Relaxed structures: CdZnS2

The Zn and Cd atoms of CdZnS2 were arranged in different patterns on the sites that they share. All patterns used one cell of 16 atoms with 8 of these sites, and the atoms and the lattice relaxed.

CdZnS2 (P3m1), P3m1 order with 25% unlike pairs, relaxed in PBEsol (VASP):
{"group": "P3m1", "cell": {"a": 3.937, "c": 13.072}, "sites": [["Cd", "1a", 0, 0, 0.763], ["Cd", "1c", "2/3", "1/3", 0.4944], ["S", "1a", 0, 0, 0.418], ["S", "1a", 0, 0, 0.9553], ["S", "1c", "2/3", "1/3", 0.1874], ["S", "1c", "2/3", "1/3", 0.6858], ["Zn", "1a", 0, 0, 0.2409], ["Zn", "1c", "2/3", "1/3", 0.0095]]}

CdZnS2 (P3m1), P3m1 order with 50% unlike pairs, relaxed in PBEsol (VASP):
{"group": "P3m1", "cell": {"a": 3.937, "c": 6.531}, "sites": [["Cd", "1c", "2/3", "1/3", 0.9923], ["S", "1a", 0, 0, 0.1459], ["S", "1c", "2/3", "1/3", 0.6075], ["Zn", "1a", 0, 0, 0.5003]]}

CdZnS2 (P3m1), P3m1 order with 38% unlike pairs, relaxed in PBEsol (VASP):
{"group": "P3m1", "cell": {"a": 3.938, "c": 26.135}, "sites": [["Cd", "1a", 0, 0, 0.8838], ["Cd", "1c", "2/3", "1/3", 0.2497], ["Cd", "1c", "2/3", "1/3", 0.4996], ["Cd", "1c", "2/3", "1/3", 0.7494], ["S", "1a", 0, 0, 0.2113], ["S", "1a", 0, 0, 0.4612], ["S", "1a", 0, 0, 0.7112], ["S", "1a", 0, 0, 0.98], ["S", "1c", "2/3", "1/3", 0.096], ["S", "1c", "2/3", "1/3", 0.3459], ["S", "1c", "2/3", "1/3", 0.5958], ["S", "1c", "2/3", "1/3", 0.8451], ["Zn", "1a", 0, 0, 0.1227], ["Zn", "1a", 0, 0, 0.3726], ["Zn", "1a", 0, 0, 0.6226], ["Zn", "1c", "2/3", "1/3", 0.0071]]}

CdZnS2 (P3m1), P3m1 order with 12% unlike pairs, relaxed in PBEsol (VASP):
{"group": "P3m1", "cell": {"a": 3.937, "c": 26.154}, "sites": [["Cd", "1a", 0, 0, 0.3722], ["Cd", "1a", 0, 0, 0.6406], ["Cd", "1c", "2/3", "1/3", 0.2381], ["Cd", "1c", "2/3", "1/3", 0.5064], ["S", "1a", 0, 0, 0.1999], ["S", "1a", 0, 0, 0.4679], ["S", "1a", 0, 0, 0.7368], ["S", "1a", 0, 0, 0.9686], ["S", "1c", "2/3", "1/3", 0.0846], ["S", "1c", "2/3", "1/3", 0.3338], ["S", "1c", "2/3", "1/3", 0.602], ["S", "1c", "2/3", "1/3", 0.8527], ["Zn", "1a", 0, 0, 0.1113], ["Zn", "1a", 0, 0, 0.8797], ["Zn", "1c", "2/3", "1/3", 0.7638], ["Zn", "1c", "2/3", "1/3", 0.9957]]}
